Tetragonal Ti2CuIn from first principles

This crystal was built from Ti2PdIn (P4/mmm) by replacing Pd by Cu.

The geometry is from PBEsol (our DFT code, 420 eV cutoff) under symmetry constraints. Single-point runs followed with the hybrid HSE06 (our DFT code) and r2SCAN (VASP). Values from the machine-learned potential SevenNet-l3i5 follow a separate relaxation.

Computing times, on virtual CPUs of a shared AMD EPYC server
Method | k-points | One run
PBEsol (our DFT code) | 9×9×8 | 29 s on 1 CPU
r2SCAN (VASP) | 9×9×8 | not given
HISS (our DFT code) | 7×7×7 | 82 s on 4 CPUs
HSE06 (our DFT code) | 7×7×7 | 73 s on 4 CPUs
SevenNet-l3i5 | n/a | under 1 s on 1 CPU
One run is the wall time to compute the 4-atom cell from scratch, at fixed geometry with those k-points, plus any analysis of its bands, orbitals and charges, which differs between methods.

PBEsol: This metal's shear constants change too much with the k-mesh or smearing to give. The Fermi velocity is from interpolated bands, which at times puts it 10 to 20% too low. HSE06 tends to make a metal's bands too wide and its moments too large, so a GGA is often nearer to measurement. The density of states is a broadened average over interpolated bands, and can be 20% or more from the value at the Fermi level itself. The spins were started parallel, and another order may lie lower.

Formation energy (eV/atom): PBEsol gives −0.125, SevenNet-l3i5 gives −0.084
Spin moment per atom (μB): PBEsol gives 0.11, HSE06 gives 0.50, r2SCAN gives 0.54
Volume per atom (Å³): PBEsol gives 16.03, SevenNet-l3i5 gives 16.75
Bulk modulus (GPa): SevenNet-l3i5 gives 108
Density of states at E_F (states/eV per atom): PBEsol gives 1.23, HSE06 gives 0.43, r2SCAN gives 0.57
Highest phonon at Γ (cm⁻¹): PBEsol gives 293, SevenNet-l3i5 gives 230
Mean Fermi velocity (10⁵ m/s): PBEsol gives 2.9, r2SCAN gives 4.2

It has no band gap in PBEsol, and the states at the Fermi level are mainly Ti d. It has none in HISS or HSE06 either. With 12×12×11 k-points in place of 9×9×8, PBEsol gives a spin moment per atom of 0.00 μB.

At 0 K, SevenNet-l3i5 finds no imaginary vibration in a supercell of 32 atoms.

The crystal is tetragonal, P4/mmm (No. 123), with a = 3.930 Å, c = 4.152 Å. Its sites are Ti 2e (0, 1/2, 1/2); Cu 1a (0, 0, 0); In 1c (1/2, 1/2, 0).